Relaxed structures: Cu2CdSnTe4

In Cu2CdSnTe4, one Te atom in 16 was replaced by P, Se or I. All runs used one cell of 32 atoms, in which the atoms and the lattice relaxed.

Cu2CdSnTe4 (I-42m), relaxed in r2SCAN+D3(BJ)-ATM:
{"group": "I-42m", "cell": {"a": 6.227, "c": 12.3}, "sites": [["Cd", "2a", 0, 0, 0], ["Cu", "4d", 0, 0.5, 0.25], ["Sn", "2b", 0, 0, 0.5], ["Te", "8i", 0.2476, 0.2476, 0.3582]]}

P substituting for Te in Cu2CdSnTe4 (I-42m), 1 in 16, relaxed in r2SCAN:
32
Lattice="6.191 -6.191 0.0151 6.1832 6.1832 0 6.2019 -0.0186 12.3581" pbc="T T T"
Sn 3.096 -3.096 0.009
Cd 6.197 6.17 0.011
Sn 9.288 -3.105 0.053
Cd 6.175 0.008 0.061
Te 7.761 -4.665 1.816
Te 10.849 -1.577 1.816
Te 4.581 -1.548 1.803
Te 7.731 1.602 1.803
Cu 6.164 -3.113 3.104
Cu 9.297 0.02 3.104
Cu 2.919 -0.152 3.291
Cu 6.335 3.265 3.291
Te 7.729 -1.545 4.441
Te 4.671 1.512 4.406
P 7.703 4.663 4.398
Te 10.845 1.522 4.496
Sn 12.53 -0.164 6.011
Cd 9.098 3.269 5.981
Cd 9.305 -3.122 6.196
Sn 6.187 -0.004 6.195
Te 10.906 -1.536 7.882
Te 13.903 1.461 7.882
Te 7.771 1.555 7.886
Te 10.812 4.596 7.886
Cu 9.315 -0.013 9.224
Cu 12.38 3.052 9.224
Cu 12.399 -3.115 9.264
Cu 15.482 -0.032 9.264
Te 10.845 -4.661 10.618
Te 7.769 -1.585 10.573
Te 10.832 1.535 10.616
Te 13.943 -1.576 10.65

P substituting for Te in Cu2CdSnTe4 (I-42m), 1 in 16, relaxed in PBEsol:
32
Lattice="6.1322 -6.1322 0.0151 6.1249 6.1249 0 6.1432 -0.0183 12.251" pbc="T T T"
Sn 3.067 -3.067 0.009
Cd 6.14 6.109 0.012
Sn 9.198 -3.073 0.054
Cd 6.114 0.011 0.063
Te 7.678 -4.633 1.82
Te 10.758 -1.553 1.82
Te 4.546 -1.52 1.807
Te 7.645 1.579 1.807
Cu 6.105 -3.082 3.076
Cu 9.207 0.02 3.076
Cu 2.907 -0.14 3.259
Cu 6.265 3.217 3.259
Te 4.617 1.508 4.345
P 7.643 4.607 4.335
Te 7.666 -1.541 4.386
Te 10.732 1.518 4.447
Cd 9.012 3.238 5.933
Sn 12.417 -0.167 5.956
Cd 9.219 -3.094 6.14
Sn 6.128 -0.003 6.142
Te 10.794 -1.529 7.829
Te 13.779 1.456 7.829
Te 7.709 1.554 7.833
Te 10.696 4.541 7.833
Cu 9.225 -0.013 9.144
Cu 12.263 3.025 9.144
Cu 12.281 -3.085 9.187
Cu 15.335 -0.031 9.187
Te 10.754 -4.629 10.511
Te 7.685 -1.56 10.463
Te 13.798 -1.548 10.544
Te 10.737 1.512 10.507

P substituting for Te in Cu2CdSnTe4 (I-42m), 1 in 16, relaxed in r2SCAN+D3(BJ)-ATM:
32
Lattice="6.1601 -6.1601 0.0154 6.1517 6.1517 0 6.1709 -0.0191 12.3029" pbc="T T T"
Sn 3.08 -3.08 0.008
Cd 6.167 6.136 0.011
Sn 9.241 -3.089 0.053
Cd 6.144 0.008 0.063
Te 7.721 -4.644 1.81
Te 10.796 -1.57 1.81
Te 4.558 -1.539 1.797
Te 7.69 1.594 1.797
Cu 6.132 -3.098 3.09
Cu 9.25 0.02 3.09
Cu 2.909 -0.147 3.276
Cu 6.299 3.243 3.276
Te 7.691 -1.539 4.419
Te 4.646 1.505 4.383
P 7.664 4.639 4.374
Te 10.788 1.516 4.479
Sn 12.468 -0.165 5.984
Cd 9.05 3.253 5.954
Cd 9.259 -3.107 6.168
Sn 6.156 -0.004 6.168
Te 10.851 -1.53 7.848
Te 13.834 1.453 7.848
Te 7.735 1.548 7.851
Te 10.755 4.569 7.851
Cu 12.337 -3.101 9.224
Cu 9.269 -0.014 9.182
Cu 15.404 -0.034 9.224
Cu 12.317 3.035 9.182
Te 7.729 -1.577 10.522
Te 10.793 -4.641 10.57
Te 13.871 -1.567 10.603
Te 10.779 1.525 10.568

Se substituting for Te in Cu2CdSnTe4 (I-42m), 1 in 16, relaxed in r2SCAN:
32
Lattice="6.2331 -6.2331 0.0073 6.2358 6.2358 0 6.2416 -0.0059 12.3027" pbc="T T T"
Sn 3.145 3.091 0.03
Cd 6.227 0.009 0.059
Te 7.798 -4.678 1.771
Te 4.608 -1.559 1.781
Te 10.913 -1.562 1.771
Te 7.795 1.628 1.781
Cu 6.222 -3.102 3.063
Cu 9.338 0.013 3.063
Cu 3.021 -0.057 3.181
Cu 6.292 3.214 3.181
Te 7.78 -1.544 4.41
Te 4.7 1.536 4.396
Te 10.934 1.537 4.393
Se 7.748 4.724 4.452
Cd 9.289 3.182 6.048
Sn 12.519 -0.047 6.089
Cd 9.36 -3.124 6.153
Sn 6.234 0.002 6.155
Te 10.969 -1.556 7.873
Te 14.028 1.503 7.873
Te 7.806 1.562 7.863
Te 10.909 4.666 7.863
Cu 12.497 -3.122 9.243
Cu 9.376 -0.003 9.19
Cu 15.593 -0.026 9.243
Cu 12.474 3.095 9.19
Te 7.825 -1.589 10.518
Te 10.909 -4.673 10.556
Te 14.055 -1.584 10.618
Te 10.918 1.553 10.559
Sn 9.359 -3.124 12.3
Cd 6.255 -0.02 12.287

Se substituting for Te in Cu2CdSnTe4 (I-42m), 1 in 16, relaxed in PBEsol:
32
Lattice="6.1785 -6.1785 0.0072 6.1772 6.1772 0 6.1849 -0.0077 12.1976" pbc="T T T"
Sn 3.116 3.061 0.03
Cd 6.169 0.009 0.057
Te 7.716 -4.649 1.774
Te 4.575 -1.533 1.783
Te 10.826 -1.539 1.774
Te 7.71 1.602 1.783
Cu 6.166 -3.073 3.036
Cu 9.25 0.011 3.036
Cu 2.991 -0.059 3.156
Cu 6.236 3.186 3.156
Te 4.648 1.529 4.336
Te 10.822 1.532 4.339
Te 7.722 -1.545 4.357
Se 7.692 4.662 4.391
Sn 12.407 -0.052 6.035
Cd 9.205 3.15 5.996
Cd 9.28 -3.103 6.099
Sn 6.178 -0.001 6.104
Te 10.858 -1.557 7.825
Te 13.911 1.497 7.825
Te 7.745 1.558 7.814
Te 10.796 4.609 7.814
Cu 9.29 -0.005 9.11
Cu 12.359 3.064 9.11
Cu 12.385 -3.096 9.165
Cu 15.45 -0.03 9.165
Te 10.824 -4.646 10.449
Te 7.744 -1.567 10.41
Te 10.829 1.525 10.45
Te 13.916 -1.562 10.512
Sn 9.276 -3.099 12.194
Cd 6.2 -0.023 12.182

Se substituting for Te in Cu2CdSnTe4 (I-42m), 1 in 16, relaxed in r2SCAN+D3(BJ)-ATM:
32
Lattice="6.2018 -6.2018 0.0074 6.2043 6.2043 0 6.2103 -0.006 12.2446" pbc="T T T"
Sn 3.131 3.073 0.03
Cd 6.196 0.008 0.061
Te 7.757 -4.656 1.764
Te 10.86 -1.552 1.764
Te 4.583 -1.549 1.775
Te 7.753 1.621 1.775
Cu 6.19 -3.085 3.048
Cu 9.289 0.014 3.048
Cu 3.004 -0.055 3.169
Cu 6.259 3.2 3.169
Te 7.742 -1.537 4.388
Te 4.675 1.529 4.373
Te 10.877 1.531 4.371
Se 7.709 4.7 4.429
Cd 9.241 3.167 6.017
Cd 9.313 -3.108 6.124
Sn 6.203 0.002 6.127
Sn 12.455 -0.046 6.061
Te 10.914 -1.552 7.838
Te 13.96 1.495 7.838
Te 7.77 1.556 7.827
Te 10.852 4.639 7.827
Cu 9.33 -0.003 9.145
Cu 12.412 3.078 9.145
Cu 12.437 -3.107 9.201
Cu 15.516 -0.028 9.201
Te 10.856 -4.652 10.504
Te 7.785 -1.581 10.465
Te 10.866 1.543 10.507
Te 13.983 -1.575 10.569
Sn 9.313 -3.108 12.24
Cd 6.226 -0.021 12.228

I substituting for Te in Cu2CdSnTe4 (I-42m), 1 in 16, relaxed in r2SCAN:
32
Lattice="6.2801 -6.2801 -0.051 6.2637 6.2637 0 6.2215 0.0422 12.4482" pbc="T T T"
Cd 12.537 -0.009 -0.013
Sn 3.136 3.128 0.011
Te 7.852 -4.685 1.735
Te 4.756 -1.588 1.669
Te 10.949 -1.588 1.735
Te 7.852 1.508 1.669
Cu 3.289 0.076 2.942
Cu 6.188 2.975 2.942
Cu 6.277 -3.132 3.097
Cu 9.395 -0.013 3.097
I 7.974 4.553 4.332
Te 7.812 -1.549 4.441
Te 10.966 1.561 4.404
Te 4.675 1.589 4.493
Sn 6.255 0.008 6.194
Sn 12.531 -0.004 6.247
Cd 9.373 -3.11 6.253
Cd 9.548 2.979 6.338
Te 10.869 -1.498 8.032
Te 7.717 1.617 7.989
Te 14.025 1.658 8.032
Te 10.911 4.81 7.989
Cu 12.448 -3.081 9.316
Cu 9.298 0.076 9.348
Cu 15.608 0.079 9.316
Cu 12.452 3.23 9.348
Te 14.106 -1.578 10.611
Te 10.92 -4.656 10.684
Te 7.774 -1.511 10.706
Te 10.888 1.64 10.665
Cd 12.511 0.016 12.32
Sn 9.354 -3.09 12.415

I substituting for Te in Cu2CdSnTe4 (I-42m), 1 in 16, relaxed in PBEsol:
32
Lattice="6.2259 -6.2259 -0.0373 6.2114 6.2114 0 6.1817 0.0297 12.3139" pbc="T T T"
Cd 12.437 -0.014 -0.012
Sn 3.117 3.094 0.01
Te 7.769 -4.664 1.742
Te 4.71 -1.562 1.69
Te 10.876 -1.557 1.742
Te 7.773 1.501 1.69
Cu 3.22 0.053 2.95
Cu 6.158 2.991 2.95
Cu 6.225 -3.101 3.058
Cu 9.313 -0.014 3.058
Te 10.864 1.559 4.333
I 7.871 4.552 4.316
Te 7.764 -1.553 4.373
Te 4.637 1.575 4.421
Sn 6.212 0 6.13
Cd 9.304 -3.093 6.167
Sn 12.399 0.023 6.199
Cd 9.464 2.959 6.267
Te 7.679 1.599 7.924
Te 10.823 4.744 7.924
Te 10.787 -1.522 7.96
Te 13.945 1.636 7.96
Cu 12.367 -3.069 9.227
Cu 9.242 0.061 9.24
Cu 15.492 0.056 9.227
Cu 12.361 3.18 9.24
Te 13.983 -1.56 10.501
Te 10.833 1.59 10.532
Te 10.856 -4.645 10.551
Te 7.716 -1.505 10.558
Cd 12.416 0.007 12.218
Sn 9.29 -3.078 12.283

I substituting for Te in Cu2CdSnTe4 (I-42m), 1 in 16, relaxed in r2SCAN+D3(BJ)-ATM:
32
Lattice="6.2453 -6.2453 -0.0623 6.2291 6.2291 0 6.1757 0.0534 12.3897" pbc="T T T"
Cd 12.467 -0.009 -0.015
Sn 3.119 3.11 0.013
Te 7.809 -4.656 1.72
Te 4.735 -1.58 1.652
Te 10.886 -1.58 1.72
Te 7.809 1.494 1.652
Cu 3.268 0.066 2.93
Cu 6.163 2.961 2.93
Cu 6.241 -3.116 3.079
Cu 9.345 -0.011 3.079
I 7.947 4.511 4.284
Te 7.766 -1.537 4.414
Te 10.918 1.54 4.385
Te 4.645 1.585 4.47
Cd 9.321 -3.092 6.216
Sn 6.217 0.012 6.162
Sn 12.482 -0.024 6.215
Cd 9.499 2.96 6.299
Te 7.656 1.63 7.946
Te 10.828 4.802 7.946
Te 10.785 -1.47 7.991
Te 13.929 1.673 7.991
Cu 12.357 -3.048 9.261
Cu 9.223 0.098 9.302
Cu 15.507 0.101 9.261
Cu 12.36 3.235 9.302
Te 14.02 -1.562 10.544
Te 10.848 -4.619 10.63
Te 10.815 1.644 10.612
Te 7.714 -1.485 10.655
Cd 12.436 0.023 12.246
Sn 9.289 -3.06 12.351
